Relaxed structures: Rb2S3

Films of Rb2S3 with (100) faces were cut to different thicknesses. Each has the bulk's composition, and bare surfaces. The in-plane lattice was held at the bulk's, and all atoms relaxed.

Rb2S3 (Cmc21), relaxed in PBEsol (Quantum ESPRESSO):
{"group": "Cmc2_1", "cell": {"a": 7.33, "b": 10.424, "c": 7.541}, "sites": [["Rb", "4a", 0, 0.1023, 0.9611], ["Rb", "4a", 0, 0.422, 0.1896], ["S", "4a", 0, 0.2039, 0.5011], ["S", "8b", 0.2286, 0.162, 0.3454]]}

The (100) surface of Rb2S3 (Cmc21), 3.7 Å film, relaxed in PBEsol (Quantum ESPRESSO):
10
Lattice="7.5426 0 0 0 10.4214 0 0 0 16.3496" pbc="T T F"
S 2.596 3.013 6.504
S 6.368 7.408 6.504
Rb 0.494 1.162 8.175
S 3.44 2.127 8.175
Rb 4.772 4.962 8.175
Rb 1 5.459 8.175
S 7.211 8.294 8.175
Rb 4.265 9.259 8.175
S 2.596 3.013 9.845
S 6.368 7.408 9.845

The (100) surface of Rb2S3 (Cmc21), 7.4 Å film, relaxed in PBEsol (Quantum ESPRESSO):
20
Lattice="7.5426 0 0 0 10.4214 0 0 0 20.0286" pbc="T T F"
S 2.617 3.189 6.639
S 6.388 7.232 6.639
Rb 7.221 4.298 7.869
Rb 3.45 6.123 7.869
S 3.797 2.936 8.314
S 0.026 7.485 8.314
Rb 1.445 0.744 8.39
Rb 5.217 9.677 8.39
S 2.589 3.419 9.977
S 6.361 7.002 9.977
S 6.361 1.792 10.052
S 2.589 8.63 10.052
Rb 5.217 4.467 11.639
Rb 1.445 5.955 11.639
S 0.026 2.275 11.715
S 3.797 8.147 11.715
Rb 3.45 0.913 12.16
Rb 7.221 9.509 12.16
S 6.388 2.021 13.39
S 2.617 8.4 13.39

The (100) surface of Rb2S3 (Cmc21), 11.0 Å film, relaxed in PBEsol (Quantum ESPRESSO):
30
Lattice="7.5426 0 0 0 10.4214 0 0 0 23.7077" pbc="T T F"
S 2.596 3.132 6.59
S 6.368 7.29 6.59
Rb 7.218 4.317 7.898
Rb 3.446 6.105 7.898
S 3.755 2.918 8.285
S 7.526 7.503 8.285
Rb 1.426 0.747 8.387
Rb 5.197 9.674 8.387
S 2.579 3.525 9.915
S 6.351 6.896 9.915
S 6.409 1.774 10.184
S 2.638 8.647 10.184
Rb 3.524 1.075 11.854
S 0.087 2.168 11.854
Rb 5.204 4.447 11.854
Rb 1.433 5.974 11.854
S 3.858 8.254 11.854
Rb 7.295 9.346 11.854
S 6.409 1.774 13.523
S 2.638 8.647 13.523
S 2.579 3.525 13.793
S 6.351 6.896 13.793
Rb 1.426 0.747 15.321
Rb 5.197 9.674 15.321
S 3.755 2.918 15.422
S 7.526 7.503 15.422
Rb 7.218 4.317 15.81
Rb 3.446 6.105 15.81
S 2.596 3.132 17.117
S 6.368 7.29 17.117

The (100) surface of Rb2S3 (Cmc21), 14.7 Å film, relaxed in PBEsol (Quantum ESPRESSO):
40
Lattice="7.5426 0 0 0 10.4214 0 0 0 27.3868" pbc="T T F"
S 2.595 3.132 6.598
S 6.366 7.289 6.598
Rb 7.21 4.316 7.88
Rb 3.438 6.106 7.88
S 3.749 2.928 8.297
S 7.52 7.494 8.297
Rb 1.409 0.756 8.39
Rb 5.18 9.665 8.39
S 2.565 3.544 9.921
S 6.337 6.877 9.921
S 6.367 1.797 10.126
S 2.596 8.625 10.126
S 0.057 2.149 11.793
Rb 5.216 4.433 11.839
Rb 1.445 5.989 11.839
S 3.828 8.273 11.793
Rb 3.506 1.081 11.87
Rb 7.277 9.341 11.87
S 6.437 1.691 13.471
S 2.665 8.731 13.471
S 2.665 3.52 13.915
S 6.437 6.901 13.915
Rb 1.445 0.778 15.548
Rb 7.277 4.13 15.517
Rb 3.506 6.292 15.517
Rb 5.216 9.644 15.548
S 3.828 3.062 15.594
S 0.057 7.359 15.594
S 2.596 3.414 17.261
S 6.367 7.007 17.261
S 6.337 1.666 17.466
S 2.565 8.755 17.466
Rb 5.18 4.455 18.997
Rb 1.409 5.967 18.997
S 7.52 2.283 19.089
S 3.749 8.139 19.089
Rb 3.438 0.895 19.507
Rb 7.21 9.526 19.507
S 6.366 2.079 20.788
S 2.595 8.343 20.788
